Relaxed structures: ZrPtSi

In ZrPtSi, one Si atom in 8 was replaced by As or In. All runs used one cell of 24 atoms, in which the atoms and the lattice relaxed.

ZrPtSi (Pnma), relaxed in HSE06 (VASP):
{"group": "Pnma", "cell": {"a": 6.612, "b": 3.902, "c": 7.542}, "sites": [["Pt", "4c", 0.1447, 0.75, 0.5639], ["Si", "4c", 0.2376, 0.25, 0.3782], ["Zr", "4c", 0.0242, 0.75, 0.1784]]}

As substituting for Si in ZrPtSi (Pnma), 1 in 8, relaxed in r2SCAN (VASP):
24
Lattice="-6.6381 3.9273 -0.0218 6.6381 3.9273 0.0218 -0.0252 3.9273 -7.5878" pbc="T T T"
Pt -2.438 8.836 -7.233
Pt 4.247 8.836 -7.087
Si 1.718 4.909 -6.658
Si 1.719 8.836 -6.654
Zr -0.189 6.896 -6.223
Zr -0.189 10.777 -6.223
Zr -3.507 6.85 -5.177
Zr 3.131 6.895 -5.155
As -1.626 8.836 -4.776
Si -1.574 4.909 -4.733
Pt 0.967 4.909 -4.293
Pt 1.044 8.836 -4.238
Pt -0.96 3 -3.242
Pt -0.96 6.818 -3.242
Si 1.571 2.962 -2.866
Si 1.571 6.856 -2.866
Zr -3.168 4.909 -2.465
Zr 3.485 4.909 -2.428
Zr 0.17 0.982 -1.33
Zr 0.161 4.909 -1.344
Si -1.75 2.926 -0.906
Si -1.75 6.892 -0.906
Pt -4.306 2.928 -0.515
Pt 2.332 2.963 -0.494

As substituting for Si in ZrPtSi (Pnma), 1 in 8, relaxed in PBEsol (VASP):
24
Lattice="-6.5837 3.9028 -0.0216 6.5837 3.9028 0.0216 -0.0249 3.9028 -7.5541" pbc="T T T"
Pt -2.414 8.781 -7.194
Pt 4.213 8.781 -7.061
Si 1.699 4.879 -6.624
Si 1.704 8.781 -6.619
Zr -0.195 6.853 -6.197
Zr -0.195 10.709 -6.197
Zr -3.481 6.811 -5.151
Zr 3.103 6.849 -5.129
As -1.609 8.781 -4.754
Si -1.564 4.879 -4.717
Pt 0.957 4.879 -4.266
Pt 1.021 8.781 -4.216
Pt -0.951 2.975 -3.244
Pt -0.951 6.782 -3.244
Si 1.56 2.942 -2.847
Si 1.56 6.815 -2.847
Zr -3.137 4.879 -2.453
Zr 3.462 4.879 -2.419
Zr 0.172 0.976 -1.327
Zr 0.164 4.879 -1.339
Si -1.734 2.909 -0.911
Si -1.734 6.848 -0.911
Pt -4.266 2.913 -0.503
Pt 2.317 2.942 -0.481

As substituting for Si in ZrPtSi (Pnma), 1 in 8, relaxed in optPBE-vdW (VASP):
24
Lattice="-6.6842 3.9566 -0.0247 6.6842 3.9566 0.0247 -0.0285 3.9566 -7.6629" pbc="T T T"
Pt -2.457 8.902 -7.318
Pt 4.281 8.902 -7.156
Si 1.714 4.946 -6.724
Si 1.716 8.902 -6.715
Zr -0.201 6.95 -6.28
Zr -0.201 10.855 -6.28
Zr -3.539 6.903 -5.232
Zr 3.145 6.945 -5.208
Si -1.599 4.946 -4.784
As -1.646 8.902 -4.831
Pt 0.981 4.946 -4.337
Pt 1.065 8.902 -4.275
Pt -0.976 3.027 -3.268
Pt -0.976 6.864 -3.268
Si 1.593 2.986 -2.893
Si 1.593 6.905 -2.893
Zr -3.186 4.946 -2.49
Zr 3.516 4.946 -2.448
Zr 0.168 4.946 -1.357
Zr 0.177 0.989 -1.346
Si -1.749 2.946 -0.912
Si -1.749 6.946 -0.912
Pt -4.347 2.948 -0.524
Pt 2.337 2.987 -0.5

As substituting for Si in ZrPtSi (Pnma), 1 in 8, relaxed in HSE06 (VASP):
24
Lattice="-6.6222 3.9114 -0.0202 6.6222 3.9114 0.0202 -0.0235 3.9114 -7.5628" pbc="T T T"
Pt -2.427 8.801 -7.2
Pt 4.228 8.801 -7.074
Si 1.707 4.889 -6.631
Si 1.702 8.801 -6.628
Zr -0.19 6.864 -6.204
Zr -0.19 10.737 -6.204
Zr -3.501 6.821 -5.16
Zr 3.121 6.869 -5.14
As -1.628 8.801 -4.762
Si -1.581 4.889 -4.722
Pt 0.959 4.889 -4.27
Pt 1.023 8.801 -4.217
Pt -0.952 2.982 -3.247
Pt -0.952 6.797 -3.247
Si 1.58 2.949 -2.852
Si 1.58 6.83 -2.852
Zr -3.156 4.889 -2.451
Zr 3.48 4.889 -2.422
Zr 0.171 0.978 -1.325
Zr 0.162 4.889 -1.344
Si -1.732 2.916 -0.909
Si -1.732 6.863 -0.909
Pt -4.286 2.917 -0.503
Pt 2.336 2.95 -0.483

In substituting for Si in ZrPtSi (Pnma), 1 in 8, relaxed in r2SCAN (VASP):
24
Lattice="-6.6766 3.9517 -0.0142 6.6766 3.9517 0.0142 -0.0164 3.9517 -7.6351" pbc="T T T"
Pt -2.444 8.891 -7.292
Pt 4.296 8.891 -7.139
Si 1.791 4.94 -6.711
Si 1.721 8.891 -6.708
Zr -0.142 6.852 -6.294
Zr -0.142 10.931 -6.294
Zr -3.549 6.853 -5.215
Zr 3.128 6.978 -5.201
In -1.589 8.891 -4.762
Si -1.577 4.94 -4.748
Pt 0.991 4.94 -4.324
Pt 1.082 8.891 -4.281
Pt -0.96 3.07 -3.238
Pt -0.96 6.809 -3.238
Si 1.552 2.975 -2.892
Si 1.552 6.904 -2.892
Zr -3.184 4.94 -2.469
Zr 3.451 4.94 -2.381
Zr 0.156 0.988 -1.36
Zr 0.158 4.94 -1.332
Si -1.766 2.956 -0.908
Si -1.766 6.923 -0.908
Pt -4.336 2.951 -0.524
Pt 2.34 2.977 -0.51

In substituting for Si in ZrPtSi (Pnma), 1 in 8, relaxed in PBEsol (VASP):
24
Lattice="-6.6223 3.9263 -0.015 6.6223 3.9263 0.015 -0.0173 3.9263 -7.603" pbc="T T T"
Pt -2.422 8.834 -7.265
Pt 4.258 8.834 -7.117
Si 1.771 4.908 -6.673
Si 1.701 8.834 -6.675
Zr -0.151 6.812 -6.268
Zr -0.151 10.856 -6.268
Zr -3.527 6.805 -5.191
Zr 3.096 6.937 -5.176
Si -1.564 4.908 -4.734
In -1.592 8.834 -4.75
Pt 0.984 4.908 -4.296
Pt 1.059 8.834 -4.254
Pt -0.947 3.045 -3.238
Pt -0.947 6.77 -3.238
Si 1.547 2.956 -2.872
Si 1.547 6.86 -2.872
Zr -3.153 4.908 -2.462
Zr 3.433 4.908 -2.371
Zr 0.163 0.982 -1.352
Zr 0.163 4.908 -1.329
Si -1.75 2.936 -0.914
Si -1.75 6.879 -0.914
Pt -4.299 2.932 -0.511
Pt 2.323 2.957 -0.496

In substituting for Si in ZrPtSi (Pnma), 1 in 8, relaxed in optPBE-vdW (VASP):
24
Lattice="-6.7189 3.9792 -0.0133 6.7189 3.9792 0.0133 -0.0153 3.9792 -7.7111" pbc="T T T"
Pt -2.449 8.953 -7.365
Pt 4.333 8.953 -7.211
Si 1.794 4.974 -6.777
Si 1.716 8.953 -6.772
Zr -0.15 6.899 -6.356
Zr -0.15 11.007 -6.356
Zr -3.578 6.898 -5.269
Zr 3.141 7.029 -5.256
Si -1.598 4.974 -4.799
In -1.609 8.953 -4.809
Pt 1.014 4.974 -4.37
Pt 1.092 8.953 -4.323
Pt -0.974 3.094 -3.269
Pt -0.974 6.854 -3.269
Si 1.576 2.997 -2.919
Si 1.576 6.951 -2.919
Zr -3.199 4.974 -2.491
Zr 3.482 4.974 -2.4
Zr 0.166 0.995 -1.375
Zr 0.167 4.974 -1.347
Si -1.764 2.976 -0.917
Si -1.764 6.972 -0.917
Pt -4.375 2.971 -0.529
Pt 2.344 2.998 -0.516
